Relaxed structures: Sr2Au3Al4Sb

One point defect at a time was put into Sr2Au3Al4Sb: Sr vacancy; Au vacancy (4-fold site); H interstitial. The perfect cell has 30 atoms. Its lattice was held, and the atoms relaxed.

Sr2Au3Al4Sb (P-4m2), relaxed in PBEsol:
{"group": "P-4m2", "cell": {"a": 4.488, "c": 10.773}, "sites": [["Al", "1c", 0.5, 0.5, 0.5], ["Al", "1d", 0, 0, 0.5], ["Al", "2g", 0, 0.5, 0.1459], ["Au", "1a", 0, 0, 0], ["Au", "2g", 0, 0.5, 0.3775], ["Sb", "1b", 0.5, 0.5, 0], ["Sr", "2g", 0, 0.5, 0.7439]]}

A neutral Sr vacancy in Sr2Au3Al4Sb (P-4m2), 30-atom cell, relaxed in PBEsol:
29
Lattice="4.4876 4.4876 0 -4.4876 8.9752 0 0 0 10.7729" pbc="T T T"
Sb 2.246 6.791 0.085
Sb -2.307 6.11 0.267
Al -2.43 8.744 1.362
Al 2.212 4.434 1.588
Al -1.036 3.915 2.111
Sr 0.076 6.934 2.695
Sr -0.075 11.142 2.702
Au -2.27 8.959 3.913
Au 2.228 4.487 4.073
Au 2.194 9.045 4.154
Al 0.013 0.061 5.294
Al 2.197 2.211 5.307
Al -0.006 4.547 5.336
Al 2.209 6.739 5.354
Al -2.294 6.824 5.374
Al -0.095 9.043 5.377
Au -0.035 2.295 6.651
Au -0.073 6.794 6.72
Au -0.049 11.288 6.725
Sr 2.215 4.541 7.976
Sr 2.179 9.01 7.989
Sr -2.285 9.069 8.012
Al -0.049 2.361 9.164
Al -0.123 6.796 9.267
Al 0.054 11.398 9.269
Au -0.227 9.022 10.562
Au 0.142 4.561 10.664
Au 4.383 4.614 10.685
Sb -2.287 11.158 10.77

A neutral Au vacancy (4-fold site) in Sr2Au3Al4Sb (P-4m2), 30-atom cell, relaxed in PBEsol:
{"group": "C222", "cell": {"a": 6.346, "b": 19.039, "c": 10.773}, "sites": [["Al", "2c", 0, 0.5, 0.5], ["Al", "2d", 0, 0, 0.5], ["Al", "4h", 0, 0.1651, 0.5], ["Al", "4h", 0, 0.3355, 0.5], ["Al", "4k", 0.25, 0.25, 0.1476], ["Al", "8l", 0.2065, 0.4057, 0.8528], ["Au", "4g", 0, 0.3228, 0], ["Au", "4k", 0.25, 0.25, 0.3802], ["Au", "8l", 0.2495, 0.4179, 0.6252], ["Sb", "2b", 0, 0.5, 0], ["Sb", "4g", 0, 0.1598, 0], ["Sr", "4k", 0.25, 0.25, 0.736], ["Sr", "8l", 0.2363, 0.0825, 0.2574]]}

A neutral H interstitial in Sr2Au3Al4Sb (P-4m2), 30-atom cell, relaxed in PBEsol:
31
Lattice="4.4876 4.4876 0 -4.4876 8.9752 0 0 0 10.7729" pbc="T T T"
Al -2.225 4.585 1.444
Al 2.265 4.526 1.505
Al -2.228 9.031 1.52
Sr 0.035 2.262 2.704
Sr 0.016 6.756 2.698
Sr 0.027 11.241 2.677
H 2.27 7.205 3.654
Au 2.275 4.44 4.009
Au -2.218 4.548 3.98
Au -2.218 8.979 4.005
Al 0.038 4.514 5.34
Al -2.226 6.736 5.328
Al -4.455 8.965 5.328
Al 0.013 9.01 5.338
Al -2.196 11.201 5.346
Al 2.27 6.677 5.418
Au 0.035 2.255 6.626
Au 0.027 6.76 6.636
Au 0.031 11.227 6.678
Sr -2.215 4.497 7.954
Sr 2.282 4.461 7.968
Sr -2.214 8.959 7.961
Al 0.023 2.21 9.125
Al 0.06 6.681 9.129
Al 0.031 11.176 9.174
Sb 2.251 2.291 10.708
Au 0.033 4.466 10.698
Sb -2.178 6.83 10.683
Sb 2.284 6.783 10.723
Au -4.466 8.968 10.725
Au 0.012 8.952 10.727
